Relaxed structures: CdSe5

In CdSe5, every Se atom was replaced by S or Te. Each began in the structure of CdSe5, and the atoms and the lattice relaxed within its symmetry.

CdS5 (Pmn21), unstable to distortion according to a learned potential, relaxed in PBE+D3(BJ):
{"group": "Pmn2_1", "cell": {"a": 7.171, "b": 6.838, "c": 6.791}, "sites": [["Cd", "2a", 0, 0.5699, 0.2734], ["S", "2a", 0, 0.4136, 0.8051], ["S", "2a", 0, 0.734, 0.7686], ["S", "2a", 0, 0.8617, 0.0329], ["S", "4b", 0.2139, 0.3523, 0.0078]]}
